Computed properties of GaAl2SbAs2 (P3m1)

GaAl2SbAs2 was modelled from GaAl2PAs2 (P3m1; itself made from AlAs by substitution) by replacing P by Sb.

Method
PBE: plane-wave DFT (Quantum ESPRESSO), gave the structure
HSE06: hybrid DFT (VASP), at the PBE geometry
PET-OMAD-S: machine-learned potential, relaxed for itself

Computing times, on virtual CPUs of a shared server
Method | k-points | One run
PBE (Quantum ESPRESSO) | 7×7×3 | 2.4 min on 2 CPUs
TPSS (VASP) | 7×7×3 | not given
HSE06 (VASP) | 4×4×2 | not given
PET-OMAD-S | n/a | under 1 s on 1 CPU
One run is the wall time to compute the 6-atom cell from scratch, at fixed geometry with those k-points, plus any analysis of its bands, orbitals and charges, which differs between methods.

Structure
data_GaAl2SbAs2
_symmetry_space_group_name_H-M 'P3m1'
_symmetry_Int_Tables_number 156
_cell_length_a 4.175
_cell_length_b 4.175
_cell_length_c 10.248
_cell_angle_alpha 90
_cell_angle_beta 90
_cell_angle_gamma 120
loop_
_atom_site_label
_atom_site_fract_x
_atom_site_fract_y
_atom_site_fract_z
Al1 0 0 0.0138
Al2 0.3333 0.6667 0.6522
Sb1 0 0 0.7518
Ga1 0.6667 0.3333 0.333
As1 0.6667 0.3333 0.0888
As2 0.3333 0.6667 0.4103

Ga has 4 As at 2.50 to 2.54 Å.

Properties
Property | PBE | HSE06 | PET-OMAD-S
Band gap (eV) | 0.00 | 0.69 | n/a
Formation energy (eV/atom) | −0.303 | n/a | −0.256
Volume per atom (Å³) | 25.79 | n/a | 24.87
Bulk modulus (GPa) | n/a | n/a | 59

It has no band gap in PBE.

Stability
At 0 K, PET-OMAD-S finds no imaginary vibration in a supercell of 24 atoms.